Computed properties of W4Cr9 (R-3m)

The starting structure is a calculated one from the Open Quantum Materials Database.

Method
r2SCAN: meta-GGA DFT (our DFT code), gave the structure
HSE06: hybrid DFT (our DFT code), relaxed for itself
PBEsol: plane-wave DFT (our DFT code), relaxed for itself

Computing times, on virtual CPUs of a shared Intel Xeon server
Method | k-points | One run
r2SCAN (our DFT code) | 8×8×8 | 3.5 min on 1 CPU
r2SCAN (VASP) | 8×8×8 | not given
PBEsol (our DFT code) | 8×8×8 | 1.8 min on 1 CPU
r2SCAN+rVV10 (our DFT code) | 8×8×8 | 2 min on 1 CPU
HSE06 (our DFT code) | 8×8×8 | 3.1 min on 16 CPUs
One run is the wall time to compute the 13-atom cell from scratch, at fixed geometry with those k-points, plus any analysis of its bands, orbitals and charges, which differs between methods.

The properties listed below are for a state with no moment on Cr. HSE06 tends to make a metal's bands too wide and its moments too large, so a GGA is often nearer to measurement. The density of states is a broadened average over interpolated bands, and can be 20% or more from the value at the Fermi level itself. The k-mesh alone can make changes of about 3% in the density of states, so its trend here is hardly resolved. A review of the runs doubts the formation energy from r2SCAN (our DFT code), r2SCAN+rVV10 (our DFT code) and HSE06 (our DFT code), as the reference from which the result counts may be unsound.

Structure
The crystal is trigonal (R-3m). Its primitive cell in fractional coordinates:
a, b, c = 4.721, 4.721, 9.083 Å; α, β, γ = 105.06°, 105.06°, 60°
Cr 0 0 0
Cr 0.457 0.457 0.3711
Cr 0.543 0.543 0.6289
Cr 0.9089 0.4119 0.2297
Cr 0.0911 0.5881 0.7703
Cr 0.9089 0.9089 0.2297
Cr 0.0911 0.0911 0.7703
Cr 0.4119 0.9089 0.2297
Cr 0.5881 0.0911 0.7703
W 0.1675 0.1675 0.5024
W 0.8325 0.8325 0.4976
W 0.3512 0.3512 0.0535
W 0.6488 0.6488 0.9465

Properties
Property | r2SCAN | HSE06 | PBEsol
Formation energy (eV/atom) | 0.282 | 0.890 | 0.070
Volume per atom (Å³) | 12.86 | 12.68 | 12.69
Bulk modulus (GPa) | n/a | n/a | 294
Density of states within 0.4 eV of E_F (states/eV per atom) | 1.03 | 0.69 | 1.11

It has no band gap in r2SCAN, and the states at the Fermi level are mainly Cr d and W d. It has none in HSE06 either. The machine-learned potential MACE-MPA-0 disagrees on the bulk modulus, giving 195 GPa.

Stability
At 0 K, PBEsol finds no imaginary vibration at the zone centre. In r2SCAN it is unstable against its elements.